Hexagonal Sn2BiCl from first principles

This crystal was derived from Cr2AsCl (P-6m2; itself made from MnTe by substitution) by replacing Cr by Sn, then replacing As by Bi.

The geometry is from PBEsol (VASP, 450 eV cutoff) under symmetry constraints. Values from the machine-learned potential PET-OMAD-S and r2SCAN (VASP) follow a separate relaxation.

Computing times, on virtual CPUs of a shared Intel Xeon server
Method | k-points | One run
PBEsol (VASP) | 11×11×5 | 48 s on 1 CPU
r2SCAN (VASP) | 11×11×5 | 3.6 min on 1 CPU
HSE03 (VASP) | 6×6×3 | 2.8 min on 2 CPUs
PET-OMAD-S | n/a | under 1 s on 1 CPU
One run is the wall time to compute the 4-atom cell from scratch, at fixed geometry with those k-points, plus any analysis of its bands, orbitals and charges, which differs between methods.

The cell's proportions changed by 29% as it relaxed.

{"space_group": "P-6m2 (No. 187)", "abc_angstrom": [4.545, 4.545, 6.758], "angles": [90, 90, 120], "sites": [["Cl", "1d", 0.3333, 0.6667, 0.5], ["Sn", "2i", 0.6667, 0.3333, 0.2584], ["Bi", "1a", 0, 0, 0]]}

Property | PBEsol | PET-OMAD-S | r2SCAN
Formation energy (eV/atom) | −0.267 | −0.254 | −0.223
Volume per atom (Å³) | 30.22 | 30.52 | 31.49
Bulk modulus (GPa) | n/a | 35 | n/a
Shear modulus (GPa) | n/a | 10 | n/a
Debye temperature from elasticity (K) | n/a | 130 | n/a
Highest TO phonon at Γ (cm⁻¹) | 135 | 125 | n/a

It has no band gap in PBEsol.

At 0 K, PBEsol finds a vibration that is very soft or unstable, though local-orbital PBEsol in the program CP2K finds no imaginary vibration at the zone centre.